Relaxed structures: HfZr3P4

In HfZr3P4, every Zr atom was replaced by Ti, Nb or Ta. Each began in the structure of HfZr3P4, and the atoms and the lattice relaxed within its symmetry.

HfZr3P4 (Pm-3m), relaxed in LDA (VASP):
{"group": "Pm-3m", "cell": {"a": 5.195}, "sites": [["Hf", "1a", 0, 0, 0], ["P", "1b", 0.5, 0.5, 0.5], ["P", "3d", 0, 0, 0.5], ["Zr", "3c", 0, 0.5, 0.5]]}

HfZr3P4 (Pm-3m), relaxed in r2SCAN-L (VASP):
{"group": "Pm-3m", "cell": {"a": 5.274}, "sites": [["Hf", "1a", 0, 0, 0], ["P", "1b", 0.5, 0.5, 0.5], ["P", "3d", 0, 0, 0.5], ["Zr", "3c", 0, 0.5, 0.5]]}

HfZr3P4 (Pm-3m), relaxed in r2SCAN+rVV10+SOC (our DFT code):
{"group": "Pm-3m", "cell": {"a": 5.261}, "sites": [["Hf", "1a", 0, 0, 0], ["P", "1b", 0.5, 0.5, 0.5], ["P", "3d", 0, 0, 0.5], ["Zr", "3c", 0, 0.5, 0.5]]}

HfTi3P4 (Pm-3m), relaxed in PBEsol (our DFT code):
{"group": "Pm-3m", "cell": {"a": 5.011}, "sites": [["Hf", "1a", 0, 0, 0], ["P", "1b", 0.5, 0.5, 0.5], ["P", "3d", 0, 0, 0.5], ["Ti", "3c", 0, 0.5, 0.5]]}

HfTi3P4 (Pm-3m), relaxed in LDA (VASP):
{"group": "Pm-3m", "cell": {"a": 4.979}, "sites": [["Hf", "1a", 0, 0, 0], ["P", "1b", 0.5, 0.5, 0.5], ["P", "3d", 0, 0, 0.5], ["Ti", "3c", 0, 0.5, 0.5]]}

HfTi3P4 (Pm-3m), relaxed in r2SCAN-L (VASP):
{"group": "Pm-3m", "cell": {"a": 5.064}, "sites": [["Hf", "1a", 0, 0, 0], ["P", "1b", 0.5, 0.5, 0.5], ["P", "3d", 0, 0, 0.5], ["Ti", "3c", 0, 0.5, 0.5]]}

HfTi3P4 (Pm-3m), relaxed in r2SCAN+rVV10+SOC (our DFT code):
{"group": "Pm-3m", "cell": {"a": 5.048}, "sites": [["Hf", "1a", 0, 0, 0], ["P", "1b", 0.5, 0.5, 0.5], ["P", "3d", 0, 0, 0.5], ["Ti", "3c", 0, 0.5, 0.5]]}

HfTi3P4 (Pm-3m), relaxed in HSE06 (our DFT code):
{"group": "Pm-3m", "cell": {"a": 5.035}, "sites": [["Hf", "1a", 0, 0, 0], ["P", "1b", 0.5, 0.5, 0.5], ["P", "3d", 0, 0, 0.5], ["Ti", "3c", 0, 0.5, 0.5]]}

HfNb3P4 (Pm-3m), unstable to distortion according to a learned potential, relaxed in PBEsol (our DFT code):
{"group": "Pm-3m", "cell": {"a": 5.062}, "sites": [["Hf", "1a", 0, 0, 0], ["Nb", "3c", 0, 0.5, 0.5], ["P", "1b", 0.5, 0.5, 0.5], ["P", "3d", 0, 0, 0.5]]}

HfNb3P4 (Pm-3m), unstable to distortion according to a learned potential, relaxed in LDA (VASP):
{"group": "Pm-3m", "cell": {"a": 5.037}, "sites": [["Hf", "1a", 0, 0, 0], ["Nb", "3c", 0, 0.5, 0.5], ["P", "1b", 0.5, 0.5, 0.5], ["P", "3d", 0, 0, 0.5]]}

HfNb3P4 (Pm-3m), unstable to distortion according to a learned potential, relaxed in r2SCAN-L (VASP):
{"group": "Pm-3m", "cell": {"a": 5.116}, "sites": [["Hf", "1a", 0, 0, 0], ["Nb", "3c", 0, 0.5, 0.5], ["P", "1b", 0.5, 0.5, 0.5], ["P", "3d", 0, 0, 0.5]]}

HfNb3P4 (Pm-3m), unstable to distortion according to a learned potential, relaxed in r2SCAN+rVV10+SOC (our DFT code):
{"group": "Pm-3m", "cell": {"a": 5.095}, "sites": [["Hf", "1a", 0, 0, 0], ["Nb", "3c", 0, 0.5, 0.5], ["P", "1b", 0.5, 0.5, 0.5], ["P", "3d", 0, 0, 0.5]]}

HfNb3P4 (Pm-3m), unstable to distortion according to a learned potential, relaxed in HSE06 (our DFT code):
{"group": "Pm-3m", "cell": {"a": 5.076}, "sites": [["Hf", "1a", 0, 0, 0], ["Nb", "3c", 0, 0.5, 0.5], ["P", "1b", 0.5, 0.5, 0.5], ["P", "3d", 0, 0, 0.5]]}

HfTa3P4 (Pm-3m), unstable to distortion according to a learned potential, relaxed in PBEsol (our DFT code):
{"group": "Pm-3m", "cell": {"a": 5.052}, "sites": [["Hf", "1a", 0, 0, 0], ["P", "1b", 0.5, 0.5, 0.5], ["P", "3d", 0, 0, 0.5], ["Ta", "3c", 0, 0.5, 0.5]]}

HfTa3P4 (Pm-3m), unstable to distortion according to a learned potential, relaxed in LDA (VASP):
{"group": "Pm-3m", "cell": {"a": 5.03}, "sites": [["Hf", "1a", 0, 0, 0], ["P", "1b", 0.5, 0.5, 0.5], ["P", "3d", 0, 0, 0.5], ["Ta", "3c", 0, 0.5, 0.5]]}

HfTa3P4 (Pm-3m), unstable to distortion according to a learned potential, relaxed in r2SCAN-L (VASP):
{"group": "Pm-3m", "cell": {"a": 5.098}, "sites": [["Hf", "1a", 0, 0, 0], ["P", "1b", 0.5, 0.5, 0.5], ["P", "3d", 0, 0, 0.5], ["Ta", "3c", 0, 0.5, 0.5]]}

HfTa3P4 (Pm-3m), unstable to distortion according to a learned potential, relaxed in r2SCAN+rVV10+SOC (our DFT code):
{"group": "Pm-3m", "cell": {"a": 5.074}, "sites": [["Hf", "1a", 0, 0, 0], ["P", "1b", 0.5, 0.5, 0.5], ["P", "3d", 0, 0, 0.5], ["Ta", "3c", 0, 0.5, 0.5]]}

HfTa3P4 (Pm-3m), unstable to distortion according to a learned potential, relaxed in HSE06 (our DFT code):
{"group": "Pm-3m", "cell": {"a": 5.069}, "sites": [["Hf", "1a", 0, 0, 0], ["P", "1b", 0.5, 0.5, 0.5], ["P", "3d", 0, 0, 0.5], ["Ta", "3c", 0, 0.5, 0.5]]}

HfTi3P4 (Pm-3m), held on the lattice of HfZr3P4, relaxed in r2SCAN (our DFT code):
{"group": "Pm-3m", "cell": {"a": 5.275}, "sites": [["Hf", "1a", 0, 0, 0], ["P", "1b", 0.5, 0.5, 0.5], ["P", "3d", 0, 0, 0.5], ["Ti", "3c", 0, 0.5, 0.5]]}

HfTi3P4 (Pm-3m), held on the lattice of HfZr3P4, relaxed in PBEsol (our DFT code):
{"group": "Pm-3m", "cell": {"a": 5.221}, "sites": [["Hf", "1a", 0, 0, 0], ["P", "1b", 0.5, 0.5, 0.5], ["P", "3d", 0, 0, 0.5], ["Ti", "3c", 0, 0.5, 0.5]]}

HfTi3P4 (Pm-3m), held on the lattice of HfZr3P4, relaxed in LDA (VASP):
{"group": "Pm-3m", "cell": {"a": 5.196}, "sites": [["Hf", "1a", 0, 0, 0], ["P", "1b", 0.5, 0.5, 0.5], ["P", "3d", 0, 0, 0.5], ["Ti", "3c", 0, 0.5, 0.5]]}

HfTi3P4 (Pm-3m), held on the lattice of HfZr3P4, relaxed in r2SCAN-L (VASP):
{"group": "Pm-3m", "cell": {"a": 5.274}, "sites": [["Hf", "1a", 0, 0, 0], ["P", "1b", 0.5, 0.5, 0.5], ["P", "3d", 0, 0, 0.5], ["Ti", "3c", 0, 0.5, 0.5]]}

HfTi3P4 (Pm-3m), held on the lattice of HfZr3P4, relaxed in r2SCAN+rVV10+SOC (our DFT code):
{"group": "Pm-3m", "cell": {"a": 5.261}, "sites": [["Hf", "1a", 0, 0, 0], ["P", "1b", 0.5, 0.5, 0.5], ["P", "3d", 0, 0, 0.5], ["Ti", "3c", 0, 0.5, 0.5]]}

HfTi3P4 (Pm-3m), held on the lattice of HfZr3P4, relaxed in HSE06 (our DFT code):
{"group": "Pm-3m", "cell": {"a": 5.254}, "sites": [["Hf", "1a", 0, 0, 0], ["P", "1b", 0.5, 0.5, 0.5], ["P", "3d", 0, 0, 0.5], ["Ti", "3c", 0, 0.5, 0.5]]}
